Relaxed structures: Pd2PtGe2

Films of Pd2PtGe2 with (010) faces were cut to different thicknesses. Each has the bulk's composition, and bare surfaces. Indices refer to the conventional cell of the ordered crystal (Cmc21). The in-plane lattice was held at the bulk's, and all atoms relaxed.

Pd2PtGe2 (Cmc21), relaxed in r2SCAN+SOC:
{"group": "Cmc2_1", "cell": {"a": 3.795, "b": 13.646, "c": 6.122}, "sites": [["Ge", "4a", 0, 0.2086, 0.4419], ["Ge", "4a", 0, 0.4521, 0.3049], ["Pd", "4a", 0, 0.028, 0.5194], ["Pd", "4a", 0, 0.1685, 0.8548], ["Pt", "4a", 0, 0.3634, 0.711]]}

The (010) surface of Pd2PtGe2 (Cmc21), 6.8 Å film, relaxed in r2SCAN:
10
Lattice="6.1296 0 0 0 3.7912 0 0 0 18.6796" pbc="T T F"
Ge 1.04 1.896 6.527
Pd 3.493 1.896 6.968
Pt 1.699 0 7.965
Ge 4.235 0 8.287
Pd 5.885 1.896 8.685
Pd 2.821 1.896 9.995
Ge 1.171 0 10.393
Pt 4.764 0 10.715
Pd 0.429 1.896 11.712
Ge 4.105 1.896 12.152

The (010) surface of Pd2PtGe2 (Cmc21), 6.8 Å film, relaxed in PBEsol:
10
Lattice="6.001 0 0 0 3.8062 0 0 0 18.6796" pbc="T T F"
Ge 0.95 1.903 6.519
Pd 3.438 1.903 7.01
Pt 1.641 0 7.924
Ge 4.186 0 8.304
Pd 5.797 1.903 8.782
Pd 2.796 1.903 9.898
Ge 1.185 0 10.376
Pt 4.641 0 10.755
Pd 0.437 1.903 11.669
Ge 3.95 1.903 12.161

The (010) surface of Pd2PtGe2 (Cmc21), 13.6 Å film, relaxed in r2SCAN:
20
Lattice="6.1296 0 0 0 3.7912 0 0 0 25.4753" pbc="T T F"
Ge 1.092 1.896 6.337
Pd 3.62 1.896 6.887
Pt 1.762 0 7.721
Ge 4.259 0 8.378
Pd 5.924 1.896 8.579
Pd 3.115 1.896 9.702
Ge 0.982 0 10
Pt 4.762 0 11.303
Pd 0.809 1.896 11.502
Ge 3.319 1.896 12.175
Ge 0.254 0 13.3
Pd 3.874 0 13.973
Pt 1.697 1.896 14.173
Ge 4.047 1.896 15.476
Pd 0.05 0 15.774
Pd 2.859 0 16.896
Ge 1.194 1.896 17.097
Pt 4.826 1.896 17.754
Pd 0.556 0 18.588
Ge 4.156 0 19.138

The (010) surface of Pd2PtGe2 (Cmc21), 13.6 Å film, relaxed in PBEsol:
20
Lattice="6.001 0 0 0 3.8062 0 0 0 25.4753" pbc="T T F"
Ge 1.027 1.903 6.41
Pd 3.6 1.903 7.008
Pt 1.729 0 7.758
Ge 4.224 0 8.463
Pd 5.865 1.903 8.737
Pd 2.952 1.903 9.752
Ge 1.069 0 10.095
Pt 4.612 0 11.208
Pd 0.714 1.903 11.589
Ge 3.229 1.903 12.203
Ge 0.229 0 13.272
Pd 3.714 0 13.886
Pt 1.611 1.903 14.268
Ge 4.069 1.903 15.38
Pd 5.953 0 15.723
Pd 2.865 0 16.738
Ge 1.224 1.903 17.013
Pt 4.729 1.903 17.717
Pd 0.6 0 18.467
Ge 4.028 0 19.065

The (010) surface of Pd2PtGe2 (Cmc21), 20.4 Å film, relaxed in r2SCAN:
30
Lattice="6.1296 0 0 0 3.7912 0 0 0 32.271" pbc="T T F"
Ge 1.14 1.896 6.329
Pd 3.681 1.896 6.863
Pt 1.822 0 7.708
Ge 4.323 0 8.347
Pd 5.979 1.896 8.574
Pd 3.184 1.896 9.68
Ge 1.068 0 9.997
Pt 4.87 0 11.255
Pd 0.936 1.896 11.524
Ge 3.402 1.896 12.143
Ge 0.241 0 13.285
Pd 3.757 0 13.845
Pt 1.605 1.896 14.269
Ge 4.118 1.896 15.48
Pd 5.869 0 15.733
Pd 2.804 0 16.538
Ge 1.054 1.896 16.791
Pt 4.67 1.896 18.001
Pd 0.692 0 18.426
Ge 3.306 0 18.986
Ge 0.337 1.896 20.128
Pd 4 1.896 20.747
Pt 1.806 0 21.016
Ge 4.133 0 22.274
Pd 0.12 1.896 22.591
Pd 2.914 1.896 23.697
Ge 1.258 0 23.924
Pt 4.887 0 24.563
Pd 0.616 1.896 25.408
Ge 4.205 1.896 25.942

The (010) surface of Pd2PtGe2 (Cmc21), 20.4 Å film, relaxed in PBEsol:
30
Lattice="6.001 0 0 0 3.8062 0 0 0 32.271" pbc="T T F"
Ge 1.067 1.903 6.402
Pd 3.653 1.903 6.985
Pt 1.785 0 7.744
Ge 4.279 0 8.436
Pd 5.912 1.903 8.728
Pd 3.031 1.903 9.737
Ge 1.126 0 10.079
Pt 4.689 0 11.208
Pd 0.806 1.903 11.582
Ge 3.296 1.903 12.189
Ge 0.231 0 13.272
Pd 3.687 0 13.849
Pt 1.586 1.903 14.287
Ge 4.083 1.903 15.456
Pd 5.801 0 15.731
Pd 2.8 0 16.54
Ge 1.083 1.903 16.815
Pt 4.586 1.903 17.984
Pd 0.687 0 18.422
Ge 3.232 0 18.999
Ge 0.295 1.903 20.082
Pd 3.807 1.903 20.689
Pt 1.689 0 21.063
Ge 4.126 0 22.192
Pd 0.031 1.903 22.534
Pd 2.911 1.903 23.543
Ge 1.278 0 23.835
Pt 4.785 0 24.527
Pd 0.652 1.903 25.286
Ge 4.067 1.903 25.869

The (010) surface of Pd2PtGe2 (Cmc21), 20.4 Å film, relaxed in r2SCAN+SOC:
30
Lattice="6.1218 0 0 0 3.7946 0 0 0 32.271" pbc="T T F"
Ge 1.144 1.897 6.333
Pd 3.677 1.897 6.869
Pt 1.822 0 7.713
Ge 4.318 0 8.353
Pd 5.974 1.897 8.577
Pd 3.18 1.897 9.684
Ge 1.063 0 9.998
Pt 4.858 0 11.258
Pd 0.924 1.897 11.52
Ge 3.392 1.897 12.149
Ge 0.242 0 13.283
Pd 3.751 0 13.851
Pt 1.607 1.897 14.263
Ge 4.118 1.897 15.484
Pd 5.87 0 15.73
Pd 2.809 0 16.541
Ge 1.057 1.897 16.787
Pt 4.667 1.897 18.008
Pd 0.69 0 18.42
Ge 3.303 0 18.988
Ge 0.331 1.897 20.122
Pd 3.985 1.897 20.751
Pt 1.797 0 21.013
Ge 4.124 0 22.273
Pd 0.119 1.897 22.587
Pd 2.913 1.897 23.694
Ge 1.257 0 23.918
Pt 4.883 0 24.558
Pd 0.616 1.897 25.402
Ge 4.204 1.897 25.938
